Relaxed structures from a DFT study of Mn on Hf's site in HfO2 (Pca21)

They can include metastable forms and reference structures, such as a clean host or a free molecule. Learned potentials proposed many of the starting structures, and made any amorphous part.

A periodic cell (Hf63MnO128, charge +3), relaxed in r2SCAN:
192
Lattice="0 10.0601 10.1175 0 10.0601 -10.1175 -10.4923 10.0601 0" pbc="T T T"
O -0.862 10.28 -9.18
O -3.838 14.895 -8.827
O -6.455 15.261 -8.834
O -1.864 12.878 -8.325
O -7.112 17.91 -8.266
Hf -0.102 8.875 -7.629
Hf -8.034 16.221 -7.568
Hf -2.863 11.31 -7.509
Hf -5.442 13.919 -7.545
O -1.389 10.25 -6.483
O -4.037 14.895 -6.307
O -6.664 15.264 -6.3
O -9.25 19.926 -6.338
O -0.69 7.903 -5.816
O -5.97 12.901 -5.755
O -0.727 12.88 -5.817
O -8.575 17.255 -5.782
O -3.337 17.261 -5.786
O -5.939 17.934 -5.751
O -8.601 22.316 -5.85
O -3.364 12.234 -5.749
Hf -2.448 8.892 -5.093
Hf -10.324 16.289 -5.075
Hf -10.304 21.278 -5.074
Hf -5.11 11.207 -5.015
Hf -7.7 13.899 -5.045
Hf -2.451 13.912 -5.033
Hf -5.075 16.252 -5.028
Hf -7.688 18.922 -5.039
O -1.22 10.231 -3.866
O -1.209 5.24 -3.801
O -3.842 9.845 -3.793
O -9.098 14.886 -3.792
O -3.838 14.875 -3.782
O -6.466 15.246 -3.779
O -1.21 15.236 -3.797
O -9.086 19.911 -3.8
O -3.838 19.901 -3.787
O -6.461 20.289 -3.775
O -9.075 24.947 -3.782
O -6.476 10.248 -3.747
O -1.922 7.861 -3.294
O -1.921 12.887 -3.251
O -1.896 17.881 -3.313
O -9.787 22.276 -3.282
O -7.171 22.951 -3.254
O -4.56 12.213 -3.229
O -7.196 12.897 -3.216
O -9.785 17.236 -3.244
O -4.543 17.238 -3.237
O -7.176 17.913 -3.245
Hf -0.146 3.906 -2.635
Hf -2.788 6.19 -2.505
Hf -5.429 8.858 -2.511
Hf -0.189 8.866 -2.548
Hf -8.043 11.24 -2.479
Hf -2.812 11.212 -2.525
Hf -5.422 13.898 -2.508
Hf -0.168 13.884 -2.52
Hf -2.799 16.228 -2.536
Hf -8.035 16.252 -2.517
Hf -5.433 18.927 -2.511
Hf -8.049 21.266 -2.517
O -1.702 20.032 -1.452
O -4.076 9.861 -1.251
O -1.434 10.198 -1.294
O -4.045 14.876 -1.252
O -6.66 15.255 -1.25
O -1.418 15.259 -1.262
O -9.317 19.893 -1.251
O -9.282 24.956 -1.257
O -1.403 4.973 -1.247
O -6.772 10.161 -1.226
O -9.3 14.771 -1.227
O -4.167 19.946 -1.235
O -6.722 20.276 -1.238
O -0.734 7.79 -0.772
O -3.342 17.248 -0.76
O -8.597 27.38 -0.756
O -3.305 7.154 -0.705
O -5.922 7.852 -0.7
O -3.331 12.22 -0.714
O -5.996 12.861 -0.731
O -0.709 12.892 -0.719
O -8.58 17.195 -0.707
O -5.978 17.908 -0.718
O -0.709 17.91 -0.71
O -8.583 22.284 -0.726
O -3.264 22.286 -0.723
O -5.943 22.954 -0.723
O -0.591 2.339 -0.562
O -8.542 12.136 -0.54
Hf -5.077 6.174 0.011
Hf -2.446 8.861 0.006
Hf -5.055 11.225 0.033
Hf -2.448 13.901 0.015
Hf -10.312 16.233 0.021
Hf -5.075 16.249 0.005
Hf -7.705 18.907 0.021
Hf -2.513 18.9 -0.02
Hf -10.313 21.278 0.012
Hf -5.096 21.279 0.028
Hf -7.697 23.949 0.01
Hf -10.313 26.287 0
Hf -2.556 3.858 0.079
Hf -7.622 8.79 0.105
Hf -7.66 13.934 0.053
Mn -10.106 11.3 0.16
O -1.185 10.219 1.246
O -1.219 5.194 1.269
O -8.959 9.903 1.274
O -3.787 9.864 1.278
O -6.369 10.21 1.31
O -9.084 14.861 1.304
O -3.813 14.918 1.279
O -6.445 15.256 1.276
O -1.195 15.288 1.274
O -9.051 19.92 1.296
O -3.719 20.007 1.279
O -6.412 20.271 1.29
O -9.073 24.944 1.268
O -9.755 12.198 1.678
O -4.518 7.189 1.807
O -1.894 7.873 1.804
O -4.521 12.242 1.807
O -7.145 12.899 1.823
O -1.903 12.914 1.818
O -9.779 17.245 1.794
O -4.494 17.304 1.768
O -7.149 17.92 1.832
O -1.868 18.01 1.807
O -9.782 22.276 1.829
O -4.533 22.345 1.801
O -7.16 22.952 1.821
O -9.729 27.329 1.78
Hf -0.156 8.879 2.541
Hf -2.772 11.229 2.535
Hf -0.167 13.903 2.542
Hf -2.77 16.291 2.531
Hf -0.188 3.907 2.578
Hf -2.795 6.224 2.557
Hf -5.352 8.858 2.575
Hf -7.929 11.197 2.565
Hf -5.391 13.916 2.564
Hf -8.043 16.263 2.569
Hf -5.415 18.92 2.572
Hf -8.039 21.282 2.567
O -1.409 5.192 3.788
O -4.01 9.875 3.807
O -6.63 10.227 3.824
O -1.395 10.248 3.774
O -9.297 14.91 3.821
O -4.026 14.915 3.805
O -6.658 15.265 3.805
O -1.413 15.277 3.797
O -4.052 19.945 3.809
O -6.672 20.289 3.829
O -9.279 24.958 3.799
O -9.286 19.915 3.856
O -0.714 7.868 4.315
O -3.325 12.233 4.346
O -5.959 12.893 4.337
O -3.337 17.278 4.321
O -0.693 12.919 4.371
O -8.578 17.264 4.352
O -5.958 17.938 4.36
O -8.579 22.277 4.372
Hf -2.443 8.889 5.047
Hf -5.068 11.223 5.084
Hf -7.698 13.91 5.074
Hf -2.455 13.911 5.068
Hf -10.322 16.28 5.102
Hf -5.07 16.258 5.087
Hf -7.71 18.935 5.11
Hf -10.327 21.287 5.084
O -1.212 10.235 6.28
O -3.817 14.894 6.342
O -6.451 15.258 6.328
O -9.083 19.901 6.462
O -4.55 12.233 6.862
O -1.873 12.902 6.888
O -9.794 17.248 6.881
O -4.524 17.237 6.898
O -7.14 17.911 6.865
O -9.777 22.293 6.926
Hf -0.272 8.865 7.608
Hf -2.821 11.219 7.569
Hf -5.432 13.904 7.594
Hf -8.049 16.252 7.591
O -4.055 14.877 8.876
O -6.675 15.263 8.867
O -9.623 20.2 9.02

A periodic cell (Hf63MnO128, charge +1, atomic moments summing to 2.1 μB), relaxed in r2SCAN:
192
Lattice="0 10.0601 10.1175 0 10.0601 -10.1175 -10.4923 10.0601 0" pbc="T T T"
O -1.04 10.269 -8.999
O -3.831 14.906 -8.845
O -6.449 15.271 -8.844
O -1.91 12.936 -8.277
O -7.165 17.954 -8.31
Hf -0.158 8.901 -7.62
Hf -2.785 11.257 -7.583
Hf -5.427 13.91 -7.566
Hf -8.038 16.255 -7.58
O -1.403 10.245 -6.382
O -4.045 14.899 -6.32
O -6.671 15.262 -6.316
O -9.262 19.929 -6.346
O -0.701 7.893 -5.799
O -3.334 12.225 -5.784
O -5.957 12.906 -5.766
O -0.705 12.903 -5.777
O -8.577 17.257 -5.782
O -3.34 17.262 -5.791
O -5.955 17.933 -5.783
O -8.577 22.302 -5.787
Hf -2.445 8.885 -5.075
Hf -10.325 16.279 -5.068
Hf -7.694 18.933 -5.055
Hf -10.312 21.281 -5.064
Hf -5.079 11.216 -5.049
Hf -7.701 13.897 -5.044
Hf -2.454 13.906 -5.048
Hf -5.078 16.255 -5.044
O -1.196 5.214 -3.793
O -3.833 9.856 -3.8
O -6.459 10.243 -3.784
O -1.212 10.232 -3.825
O -9.09 14.887 -3.789
O -3.831 14.892 -3.792
O -1.203 15.248 -3.795
O -6.46 15.255 -3.789
O -9.081 19.917 -3.805
O -3.834 19.907 -3.803
O -6.456 20.294 -3.789
O -9.071 24.952 -3.788
O -1.918 7.86 -3.272
O -1.922 12.895 -3.251
O -7.173 17.923 -3.256
O -1.904 17.902 -3.308
O -9.791 22.275 -3.257
O -4.547 12.222 -3.248
O -7.189 12.902 -3.215
O -9.785 17.245 -3.249
O -4.548 17.25 -3.248
O -7.165 22.965 -3.248
Hf -0.142 3.859 -2.596
Hf -2.785 6.182 -2.505
Hf -5.42 8.874 -2.531
Hf -0.182 8.869 -2.54
Hf -8.08 11.221 -2.486
Hf -2.803 11.221 -2.527
Hf -5.428 13.898 -2.518
Hf -0.174 13.896 -2.524
Hf -8.039 16.256 -2.525
Hf -2.793 16.256 -2.531
Hf -5.427 18.935 -2.52
Hf -8.046 21.28 -2.528
O -1.6 20.123 -1.411
O -1.408 5.039 -1.251
O -4.056 9.861 -1.264
O -6.701 10.212 -1.259
O -1.426 10.214 -1.283
O -4.052 14.886 -1.258
O -6.67 15.265 -1.26
O -1.427 15.251 -1.267
O -9.305 19.909 -1.265
O -4.123 19.96 -1.262
O -6.704 20.287 -1.256
O -9.288 24.957 -1.262
O -9.305 14.825 -1.242
O -0.726 7.82 -0.757
O -3.315 7.171 -0.712
O -5.946 7.877 -0.715
O -3.336 12.225 -0.722
O -5.987 12.884 -0.719
O -0.711 12.896 -0.721
O -8.578 17.226 -0.721
O -3.341 17.269 -0.747
O -5.97 17.925 -0.725
O -0.72 17.893 -0.733
O -8.573 22.288 -0.725
O -3.243 22.29 -0.726
O -5.931 22.964 -0.724
O -8.58 27.346 -0.747
O -0.592 2.526 -0.634
O -8.593 12.184 -0.588
Hf -5.082 6.195 0.002
Hf -7.678 8.857 0.012
Hf -2.45 8.87 -0.001
Hf -5.067 11.225 0.013
Hf -7.679 13.932 0.037
Hf -2.453 13.905 0.007
Hf -10.31 16.243 0.014
Hf -5.066 16.261 -0.001
Hf -7.701 18.922 0.008
Hf -2.448 18.942 -0.016
Hf -10.315 21.285 0.001
Hf -5.082 21.282 0.016
Hf -7.696 23.966 0.004
Hf -10.32 26.311 -0.003
Hf -2.504 3.851 0.075
Mn -10.048 11.217 0.228
O -1.196 10.229 1.243
O -1.199 5.205 1.267
O -3.812 9.867 1.261
O -9.02 9.952 1.25
O -6.423 10.242 1.28
O -9.071 14.892 1.287
O -3.816 14.91 1.271
O -6.443 15.27 1.265
O -1.197 15.283 1.269
O -9.06 19.929 1.27
O -3.773 19.964 1.262
O -6.424 20.286 1.264
O -9.065 24.958 1.269
O -4.538 7.2 1.804
O -1.906 7.876 1.798
O -9.783 12.219 1.812
O -4.53 12.238 1.804
O -7.151 12.929 1.833
O -1.908 12.912 1.812
O -9.776 17.261 1.791
O -4.518 17.276 1.793
O -7.153 17.936 1.819
O -1.897 17.98 1.82
O -9.781 22.286 1.81
O -4.52 22.318 1.794
O -7.152 22.958 1.804
O -9.755 27.352 1.778
Hf -2.795 6.216 2.55
Hf -5.397 8.877 2.54
Hf -0.163 8.883 2.528
Hf -2.785 11.23 2.529
Hf -5.396 13.921 2.545
Hf -0.167 13.909 2.535
Hf -2.779 16.277 2.533
Hf -5.404 18.934 2.545
Hf -8.035 21.287 2.538
Hf -0.174 3.872 2.565
Hf -7.974 11.253 2.575
Hf -8.037 16.267 2.553
O -1.419 5.205 3.795
O -4.031 9.875 3.787
O -6.644 10.24 3.808
O -1.403 10.242 3.767
O -9.287 14.91 3.811
O -4.027 14.905 3.803
O -6.651 15.275 3.797
O -1.416 15.273 3.797
O -9.278 19.921 3.81
O -4.032 19.932 3.789
O -6.657 20.299 3.797
O -9.288 24.966 3.795
O -0.707 7.871 4.307
O -3.321 12.229 4.342
O -5.951 12.904 4.335
O -0.699 12.915 4.349
O -8.571 17.264 4.346
O -3.329 17.266 4.331
O -5.945 17.943 4.347
O -8.571 22.287 4.329
Hf -2.438 8.879 5.049
Hf -5.069 11.226 5.069
Hf -7.689 13.922 5.071
Hf -2.447 13.908 5.066
Hf -10.323 16.276 5.09
Hf -5.063 16.263 5.075
Hf -7.694 18.945 5.077
Hf -10.317 21.285 5.058
O -1.201 10.238 6.277
O -3.813 14.895 6.335
O -6.445 15.264 6.323
O -9.071 19.915 6.372
O -9.769 22.294 6.85
O -4.544 12.233 6.859
O -1.882 12.899 6.887
O -4.526 17.243 6.887
O -9.787 17.257 6.874
O -7.147 17.927 6.862
Hf -0.209 8.899 7.624
Hf -2.8 11.206 7.563
Hf -5.418 13.907 7.591
Hf -8.049 16.259 7.587
O -4.052 14.889 8.868
O -6.67 15.268 8.857
O -9.415 20.031 8.931

A periodic cell (Hf63MnO128, charge -1, atomic moments summing to 3.9 μB), relaxed in r2SCAN:
192
Lattice="0 10.0601 10.1175 0 10.0601 -10.1175 -10.4923 10.0601 0" pbc="T T T"
O -1.189 10.328 -8.938
O -3.837 14.899 -8.856
O -6.457 15.284 -8.851
O -1.932 12.952 -8.254
O -7.188 17.968 -8.288
Hf -0.17 8.947 -7.648
Hf -2.787 11.24 -7.606
Hf -5.426 13.918 -7.581
Hf -8.05 16.277 -7.575
O -1.401 10.26 -6.36
O -4.049 14.903 -6.324
O -6.673 15.271 -6.319
O -9.271 19.918 -6.338
O -0.701 7.896 -5.792
O -3.324 12.228 -5.771
O -5.952 12.915 -5.766
O -8.574 17.253 -5.76
O -3.343 17.267 -5.79
O -5.959 17.942 -5.781
O -0.699 12.944 -5.713
O -8.528 22.263 -5.686
Hf -2.433 8.889 -5.076
Hf -5.07 11.228 -5.056
Hf -5.077 16.263 -5.051
Hf -7.701 18.945 -5.06
Hf -10.305 21.302 -5.069
Hf -7.708 13.907 -5.041
Hf -2.457 13.913 -5.042
Hf -10.331 16.273 -5.046
O -1.198 5.198 -3.777
O -3.825 9.868 -3.802
O -6.452 10.236 -3.795
O -1.207 10.246 -3.817
O -9.077 14.895 -3.782
O -3.834 14.903 -3.791
O -6.455 15.267 -3.791
O -1.202 15.264 -3.783
O -9.086 19.926 -3.802
O -3.835 19.92 -3.799
O -6.461 20.306 -3.794
O -9.073 24.963 -3.777
O -1.915 7.875 -3.264
O -7.176 17.937 -3.252
O -1.91 17.907 -3.3
O -4.548 12.227 -3.246
O -7.178 12.907 -3.224
O -1.933 12.916 -3.228
O -9.793 17.259 -3.242
O -4.551 17.261 -3.248
O -9.804 22.278 -3.227
O -7.171 22.982 -3.226
Hf -0.169 3.805 -2.492
Hf -2.786 6.188 -2.516
Hf -5.415 8.88 -2.528
Hf -0.177 8.885 -2.535
Hf -8.083 11.196 -2.495
Hf -2.8 11.23 -2.53
Hf -5.437 13.904 -2.517
Hf -0.179 13.908 -2.518
Hf -8.05 16.257 -2.524
Hf -2.795 16.266 -2.528
Hf -5.434 18.942 -2.527
Hf -8.052 21.292 -2.529
O -1.532 20.17 -1.379
O -1.417 5.162 -1.25
O -4.032 9.864 -1.27
O -1.421 10.238 -1.28
O -6.628 10.265 -1.264
O -9.289 14.887 -1.252
O -4.054 14.894 -1.258
O -6.676 15.269 -1.262
O -1.428 15.266 -1.26
O -9.301 19.928 -1.271
O -4.105 19.944 -1.265
O -6.693 20.3 -1.264
O -9.294 24.95 -1.256
O -0.687 2.785 -0.654
O -3.328 7.198 -0.722
O -5.958 7.887 -0.727
O -0.719 7.866 -0.733
O -8.627 12.194 -0.653
O -3.34 12.231 -0.721
O -5.978 12.906 -0.71
O -0.715 12.911 -0.71
O -8.586 17.257 -0.721
O -3.34 17.27 -0.736
O -5.968 17.936 -0.721
O -0.706 17.919 -0.715
O -8.578 22.292 -0.715
O -3.336 22.282 -0.714
O -5.959 22.978 -0.717
O -8.551 27.282 -0.684
Hf -2.435 3.814 0.031
Hf -5.077 6.202 -0.003
Hf -7.722 8.912 -0.02
Hf -2.454 8.883 0
Hf -5.078 11.224 0.003
Hf -7.707 13.905 0.017
Hf -2.457 13.913 0.006
Hf -10.324 16.253 0.011
Hf -5.076 16.261 0
Hf -7.708 18.938 0.001
Hf -2.45 18.966 -0.02
Hf -10.321 21.293 -0.002
Hf -5.09 21.296 0.004
Hf -7.704 23.98 0.007
Hf -10.314 26.328 0.012
Mn -10.229 11.366 0.166
O -9.106 9.954 1.223
O -1.211 10.245 1.246
O -1.213 5.234 1.272
O -3.835 9.874 1.257
O -6.461 10.25 1.263
O -9.076 14.905 1.275
O -3.823 14.915 1.267
O -6.454 15.278 1.265
O -1.209 15.288 1.276
O -9.079 19.935 1.253
O -3.831 19.938 1.257
O -6.456 20.301 1.262
O -9.078 24.964 1.28
O -4.55 7.205 1.803
O -1.925 7.888 1.804
O -4.541 12.241 1.809
O -7.153 12.928 1.822
O -1.921 12.918 1.813
O -9.785 17.268 1.804
O -4.534 17.27 1.805
O -7.162 17.946 1.812
O -1.911 17.988 1.816
O -9.791 22.293 1.808
O -4.542 22.297 1.812
O -7.163 22.974 1.806
O -9.785 27.351 1.809
O -9.756 12.275 2.035
Hf -2.801 6.201 2.529
Hf -5.431 8.888 2.529
Hf -0.177 8.886 2.522
Hf -2.801 11.233 2.53
Hf -8.041 11.253 2.548
Hf -5.411 13.925 2.539
Hf -0.173 13.917 2.539
Hf -8.044 16.268 2.542
Hf -2.785 16.286 2.535
Hf -5.413 18.949 2.532
Hf -8.044 21.293 2.526
Hf -0.182 3.88 2.576
O -1.432 5.231 3.815
O -4.043 9.877 3.785
O -6.652 10.248 3.8
O -1.415 10.244 3.769
O -9.281 14.914 3.819
O -4.033 14.912 3.795
O -6.659 15.282 3.796
O -1.422 15.281 3.804
O -9.284 19.933 3.77
O -4.028 19.933 3.785
O -6.657 20.311 3.788
O -9.302 24.97 3.804
O -0.702 7.886 4.32
O -3.327 12.232 4.34
O -5.943 12.924 4.343
O -0.709 12.917 4.338
O -8.574 17.27 4.346
O -3.327 17.271 4.337
O -5.943 17.946 4.337
O -8.576 22.299 4.323
Hf -10.32 21.283 5.047
Hf -2.444 8.881 5.057
Hf -5.075 11.231 5.063
Hf -7.689 13.922 5.085
Hf -2.445 13.911 5.072
Hf -10.324 16.281 5.09
Hf -5.067 16.265 5.066
Hf -7.69 18.952 5.058
O -1.204 10.246 6.282
O -3.821 14.903 6.325
O -6.443 15.274 6.325
O -9.076 19.949 6.28
O -4.556 12.233 6.862
O -1.919 12.906 6.881
O -9.783 17.263 6.885
O -4.532 17.256 6.873
O -7.159 17.94 6.862
O -9.785 22.282 6.859
Hf -0.175 8.919 7.625
Hf -2.799 11.212 7.592
Hf -5.416 13.912 7.597
Hf -8.045 16.271 7.609
O -4.044 14.901 8.85
O -9.186 19.816 8.786
O -6.662 15.27 8.855

A periodic cell (Hf63MnO128, charge -3, atomic moments summing to 4 μB), relaxed in r2SCAN:
192
Lattice="0 10.0601 10.1175 0 10.0601 -10.1175 -10.4923 10.0601 0" pbc="T T T"
O -3.843 14.91 -8.86
O -6.449 15.271 -8.867
O -1.293 10.225 -8.846
O -9.108 19.722 -8.748
O -1.944 12.949 -8.266
O -7.141 17.914 -8.298
Hf -0.185 8.911 -7.614
Hf -2.763 11.207 -7.627
Hf -5.406 13.914 -7.606
Hf -8.051 16.276 -7.583
O -1.4 10.262 -6.316
O -4.039 14.904 -6.331
O -6.656 15.274 -6.333
O -9.283 19.92 -6.285
O -0.706 7.879 -5.752
O -3.311 12.229 -5.768
O -5.932 12.912 -5.811
O -8.562 17.257 -5.766
O -3.33 17.268 -5.791
O -5.949 17.948 -5.768
O -0.702 12.958 -5.704
O -8.546 22.286 -5.686
Hf -2.431 8.888 -5.063
Hf -5.056 11.238 -5.072
Hf -7.688 13.913 -5.064
Hf -5.069 16.268 -5.059
Hf -7.706 18.967 -5.075
Hf -10.294 21.312 -5.07
Hf -2.452 13.914 -5.049
Hf -10.312 16.255 -5.039
O -1.179 5.191 -3.78
O -3.816 9.878 -3.804
O -6.432 10.229 -3.825
O -1.199 10.255 -3.796
O -9.024 14.921 -3.798
O -3.822 14.915 -3.794
O -6.43 15.286 -3.798
O -1.197 15.279 -3.787
O -9.075 19.937 -3.782
O -3.833 19.926 -3.805
O -6.459 20.321 -3.803
O -9.07 24.977 -3.78
O -4.526 12.238 -3.257
O -7.106 12.896 -3.327
O -9.788 17.279 -3.251
O -4.542 17.272 -3.251
O -1.903 17.923 -3.292
O -1.915 7.891 -3.243
O -1.927 12.932 -3.223
O -7.172 17.96 -3.25
O -9.801 22.292 -3.215
O -7.174 23 -3.222
Hf -8.068 11.247 -2.552
Hf -2.784 6.196 -2.526
Hf -5.419 8.89 -2.531
Hf -0.166 8.898 -2.534
Hf -2.791 11.236 -2.535
Hf -5.423 13.915 -2.531
Hf -0.173 13.926 -2.522
Hf -8.047 16.271 -2.521
Hf -2.788 16.282 -2.525
Hf -5.431 18.953 -2.537
Hf -8.049 21.305 -2.532
Hf -0.141 3.776 -2.442
O -1.54 20.171 -1.377
O -1.435 5.258 -1.252
O -4.029 9.874 -1.277
O -6.625 10.309 -1.288
O -1.416 10.257 -1.273
O -4.042 14.905 -1.268
O -9.317 14.996 -1.276
O -6.673 15.269 -1.271
O -1.422 15.276 -1.266
O -9.295 19.947 -1.269
O -4.105 19.95 -1.272
O -6.688 20.308 -1.273
O -9.288 24.964 -1.257
O -8.595 12.458 -1.016
O -0.74 2.896 -0.727
O -3.335 7.218 -0.728
O -5.962 7.902 -0.74
O -0.705 7.907 -0.719
O -3.324 12.23 -0.723
O -5.927 12.932 -0.706
O -0.703 12.923 -0.715
O -8.583 17.294 -0.716
O -3.337 17.268 -0.73
O -5.961 17.942 -0.725
O -0.697 17.927 -0.713
O -8.573 22.296 -0.711
O -3.346 22.287 -0.727
O -5.956 22.983 -0.73
O -8.567 27.313 -0.69
Hf -2.412 3.825 0.004
Hf -5.081 6.221 -0.006
Hf -2.454 8.894 -0.006
Hf -7.732 8.966 -0.008
Hf -5.077 11.231 -0.005
Hf -7.699 13.892 0.011
Hf -2.454 13.917 -0.003
Hf -10.339 16.27 0.002
Hf -5.073 16.265 -0.001
Hf -7.704 18.949 -0.002
Hf -2.437 18.974 0.006
Hf -10.323 21.3 -0.005
Hf -5.085 21.299 -0.003
Hf -7.695 23.987 -0.003
Hf -10.312 26.337 0.027
Mn -10.096 11.341 0.147
O -6.43 10.213 1.247
O -1.206 10.248 1.248
O -9.083 19.933 1.246
O -3.875 19.913 1.249
O -1.22 5.237 1.27
O -3.824 9.876 1.254
O -9.087 14.892 1.262
O -3.832 14.9 1.257
O -6.451 15.314 1.27
O -1.214 15.255 1.26
O -6.466 20.309 1.254
O -9.07 24.936 1.269
O -4.527 7.206 1.799
O -1.915 7.886 1.795
O -4.545 12.23 1.818
O -7.149 12.948 1.824
O -1.92 12.909 1.796
O -9.78 17.264 1.812
O -4.542 17.258 1.812
O -1.913 17.905 1.805
O -7.169 17.957 1.815
O -9.791 22.287 1.803
O -4.535 22.287 1.799
O -7.153 22.97 1.788
O -9.821 27.253 1.857
O -9.816 12.228 2.063
Hf -2.792 6.193 2.518
Hf -5.43 8.878 2.53
Hf -0.174 8.884 2.515
Hf -8.093 11.207 2.46
Hf -2.801 11.235 2.524
Hf -5.43 13.919 2.53
Hf -0.171 13.916 2.528
Hf -8.042 16.255 2.528
Hf -2.794 16.255 2.536
Hf -5.416 18.948 2.523
Hf -8.036 21.296 2.512
Hf -0.186 3.859 2.566
O -1.427 5.235 3.811
O -4.029 9.87 3.782
O -6.642 10.245 3.778
O -1.414 10.235 3.763
O -9.283 14.918 3.808
O -4.037 14.903 3.795
O -6.659 15.288 3.795
O -1.415 15.273 3.797
O -9.272 19.925 3.757
O -4.024 19.93 3.777
O -6.653 20.311 3.774
O -9.293 24.952 3.8
O -0.696 7.887 4.316
O -3.325 12.228 4.335
O -0.718 12.9 4.3
O -8.567 17.268 4.343
O -3.322 17.265 4.34
O -5.941 17.947 4.333
O -8.562 22.298 4.291
O -5.937 12.934 4.353
Hf -5.08 11.232 5.043
Hf -10.316 21.283 5.019
Hf -2.437 8.884 5.059
Hf -7.693 13.916 5.071
Hf -2.43 13.906 5.075
Hf -10.317 16.282 5.081
Hf -5.066 16.265 5.06
Hf -7.687 18.953 5.051
O -1.196 10.251 6.279
O -3.815 14.908 6.317
O -6.438 15.284 6.324
O -9.082 19.938 6.274
O -9.784 22.309 6.745
O -4.559 12.239 6.854
O -1.92 12.904 6.861
O -9.787 17.277 6.883
O -4.536 17.271 6.862
O -7.163 17.95 6.858
Hf -0.164 8.941 7.638
Hf -2.796 11.221 7.589
Hf -5.411 13.921 7.587
Hf -8.049 16.291 7.613
O -4.047 14.915 8.843
O -6.662 15.284 8.849
O -9.19 19.898 8.806
